Relaxed structures: SnSi3C4

Films of SnSi3C4 with (11-20) faces were cut to different thicknesses. Each has the bulk's composition, and bare surfaces. Indices refer to the conventional cell of the ordered crystal (R3m). The in-plane lattice was held at the bulk's, and all atoms relaxed.

The (11-20) surface of SnSi3C4 (R3m), 4.8 Å film, relaxed in PBE (VASP):
24
Lattice="10.7436 0.0009 0 -0.9653 5.4924 0 0 0 16.2213" pbc="T T F"
C 2.19 1.392 6.207
Sn 2.425 5.131 6.304
C 10.166 2.687 6.603
C 7.368 4.038 6.621
C 4.538 5.365 6.641
Si 0.478 1.228 6.752
Si 8.394 2.571 6.801
Si 5.59 3.916 6.817
Si 5.95 0.957 8.111
C 7.824 1.291 8.111
Sn 2.89 2.291 8.111
C 5.048 2.626 8.111
Si -0.094 3.766 8.111
C 1.742 4.094 8.111
Si 7.845 5.14 8.111
C 9.724 5.455 8.111
Si 8.394 2.571 9.42
Si 5.59 3.916 9.404
Si 0.478 1.228 9.469
C 10.166 2.687 9.619
C 7.368 4.038 9.601
C 4.538 5.365 9.58
Sn 2.425 5.131 9.917
C 2.19 1.392 10.014

The (11-20) surface of SnSi3C4 (R3m), 6.4 Å film, relaxed in PBE (VASP):
32
Lattice="10.7436 0.0009 0 -0.9653 5.4924 0 0 0 17.832" pbc="T T F"
C 2.151 1.402 6.118
Sn 2.469 5.224 6.365
C 4.574 5.385 6.599
C 10.149 2.674 6.666
C 7.37 4.03 6.676
Si 0.459 1.214 6.78
Si 8.386 2.568 6.912
Si 5.598 3.938 6.879
Sn 2.91 2.34 7.972
C 1.735 4.095 8.036
Si 5.961 0.965 8.05
C 7.835 1.294 8.122
C 5.058 2.65 8.097
Si -0.09 3.785 8.055
Si 7.854 5.148 8.061
C 9.73 5.473 8.098
C 10.213 2.727 9.734
C 7.352 4.04 9.71
C 4.576 5.396 9.735
Si 0.393 1.039 9.777
C 2.217 1.348 9.796
Si 8.337 2.402 9.771
Si 5.478 3.711 9.782
Sn 2.427 5.087 9.86
Si 7.904 5.314 10.92
Si 6.081 1.192 10.953
Si -0.024 3.96 11.052
C 7.853 1.283 11.156
C 5.056 2.639 11.233
C 9.667 5.42 11.166
Sn 2.951 2.478 11.467
C 1.668 4.148 11.714

The (11-20) surface of SnSi3C4 (R3m), 8.1 Å film, relaxed in PBE (VASP):
40
Lattice="10.7436 0.0009 0 -0.9653 5.4924 0 0 0 19.4427" pbc="T T F"
C 2.13 1.395 6.065
Sn 2.475 5.241 6.315
C 4.571 5.411 6.612
C 10.137 2.664 6.653
C 7.376 4.047 6.688
Si 0.45 1.21 6.77
Si 8.384 2.579 6.919
Si 5.608 3.972 6.879
Sn 2.903 2.337 7.929
C 1.724 4.083 7.963
Si 5.963 0.97 8.099
C 5.066 2.67 8.118
Si -0.102 3.757 8.082
Si 7.851 5.136 8.124
C 9.728 5.466 8.127
C 7.835 1.3 8.159
Si 0.401 1.037 9.721
C 2.234 1.345 9.721
Si 8.333 2.402 9.721
C 10.225 2.762 9.721
Si 5.507 3.759 9.721
C 7.406 4.116 9.721
Sn 2.458 5.087 9.721
C 4.612 5.477 9.721
Si 5.963 0.97 11.344
C 7.835 1.3 11.283
C 5.066 2.67 11.325
Si 7.851 5.136 11.319
C 9.728 5.466 11.316
Si -0.102 3.757 11.36
Sn 2.903 2.337 11.514
C 1.724 4.083 11.48
Si 8.384 2.579 12.523
Si 5.608 3.972 12.564
Si 0.45 1.21 12.672
C 10.137 2.664 12.79
C 7.376 4.047 12.755
C 4.571 5.411 12.83
Sn 2.475 5.241 13.128
C 2.13 1.395 13.377
